Relaxed structures: La2Pd4As3Te

One point defect at a time was put into La2Pd4As3Te: As vacancy (5-fold site); As-on-Pd antisite (site 3 of 3). The perfect cell has 30 atoms. Its lattice was held, and the atoms relaxed.

A neutral As vacancy (5-fold site) in La2Pd4As3Te (P-4m2), 30-atom cell, relaxed in r2SCAN:
29
Lattice="4.485 4.485 0 -8.9699 4.485 0 0 0 10.3173" pbc="T T T"
As 2.242 4.485 1.228
As -6.738 4.499 1.265
As -2.232 4.471 1.265
La 0 2.242 2.338
La 0.023 6.696 2.25
La -4.508 6.759 2.25
Pd -6.835 4.481 3.778
Pd -2.135 4.489 3.778
Pd 2.242 4.485 3.761
As -2.605 2.191 4.889
As -6.365 6.779 4.889
As -2.242 6.727 5.001
Te -4.485 4.485 5.15
Te -0.023 0.466 5.435
Te 0.023 4.019 5.435
Pd -0.13 6.596 6.457
Pd -4.355 6.859 6.457
La -6.673 4.462 7.908
La -2.297 4.508 7.908
La 2.242 4.485 7.964
Pd 0 2.242 8.113
As 0.025 6.667 8.969
As -4.51 6.788 8.969
Pd 0.018 0.211 10.157
Pd 2.011 2.227 10.186
Pd -2.011 2.258 10.186
Pd -0.018 4.274 10.157
Pd -4.485 4.485 10.266
Pd -2.242 6.727 10.282

A neutral As vacancy (5-fold site) in La2Pd4As3Te (P-4m2), 30-atom cell, relaxed in PBEsol:
29
Lattice="4.411 4.411 0 -8.8221 4.411 0 0 0 10.3235" pbc="T T T"
As -6.631 4.423 1.249
As -2.191 4.399 1.249
As 2.206 4.411 1.218
La 0 2.206 2.35
La -4.44 6.649 2.295
La 0.029 6.585 2.295
Pd -6.714 4.398 3.728
Pd -2.108 4.424 3.728
Pd 2.206 4.411 3.722
As -2.459 2.161 4.97
As -2.206 6.617 5.047
As -6.363 6.661 4.97
Te -4.411 4.411 5.11
Te -0.018 0.407 5.376
Te 0.018 4.004 5.376
Pd -0.089 6.52 6.505
Pd -4.322 6.713 6.505
La -6.568 4.398 7.878
La -2.254 4.424 7.878
La 2.206 4.411 7.929
Pd 0 2.206 8.176
As 0.022 6.568 8.988
As -4.433 6.665 8.988
Pd 0.011 0.177 10.167
Pd -2.018 2.221 10.187
Pd 2.018 2.19 10.187
Pd -0.011 4.234 10.167
Pd -4.411 4.411 10.282
Pd -2.206 6.617 10.282

A neutral As-on-Pd antisite (site 3 of 3) in La2Pd4As3Te (P-4m2), 30-atom cell, relaxed in r2SCAN:
30
Lattice="4.485 4.485 0 -8.9699 4.485 0 0 0 10.3173" pbc="T T T"
Pd -2.568 2.304 0.08
Pd -0.064 4.805 0.091
Pd -6.402 6.666 0.08
Pd -4.421 8.65 0.091
As 2.242 4.485 1.113
As -6.694 4.462 1.298
As -2.276 4.508 1.298
La 0 2.242 2.378
La -4.535 2.276 2.516
La -4.435 6.694 2.516
Pd 2.242 4.485 3.544
Pd -6.693 4.374 3.767
Pd -2.276 4.596 3.767
As -2.365 2.212 4.885
As -6.605 6.758 4.885
Te -0.048 0.193 5.033
Te 0.048 4.292 5.033
Te -4.485 4.485 5.226
As -2.242 6.727 5.18
Pd 0.044 6.578 6.416
Pd -4.529 6.877 6.416
As 0 2.242 7.551
La -2.204 4.443 7.765
La -6.766 4.527 7.765
La 2.242 4.485 7.855
As -4.556 2.293 8.843
As -4.414 6.677 8.843
As 0 2.242 9.864
Pd -4.485 4.485 10.166
Pd -2.242 6.727 10.176

A neutral As-on-Pd antisite (site 3 of 3) in La2Pd4As3Te (P-4m2), 30-atom cell, relaxed in PBEsol:
30
Lattice="4.411 4.411 0 -8.8221 4.411 0 0 0 10.3235" pbc="T T T"
Pd -2.504 2.272 0.066
Pd -0.069 4.705 0.076
Pd -6.318 6.55 0.066
Pd -4.342 8.528 0.076
As 2.206 4.411 1.129
As -6.581 4.386 1.308
As -2.241 4.436 1.308
La 0 2.206 2.35
La -4.453 2.235 2.5
La -4.369 6.587 2.5
Pd 2.206 4.411 3.54
Pd -6.585 4.317 3.747
Pd -2.237 4.505 3.747
As -2.306 2.172 4.922
As -6.516 6.65 4.922
Te -0.043 0.194 5.052
Te 0.043 4.217 5.052
Te -4.411 4.411 5.219
As -2.206 6.617 5.181
Pd 0.046 6.474 6.456
Pd -4.457 6.759 6.456
As 0 2.206 7.46
La -6.646 4.449 7.783
La -2.176 4.373 7.783
La 2.206 4.411 7.904
As -4.48 2.258 8.862
As -4.342 6.564 8.862
As 0 2.206 9.795
Pd -4.411 4.411 10.199
Pd -2.206 6.617 10.206
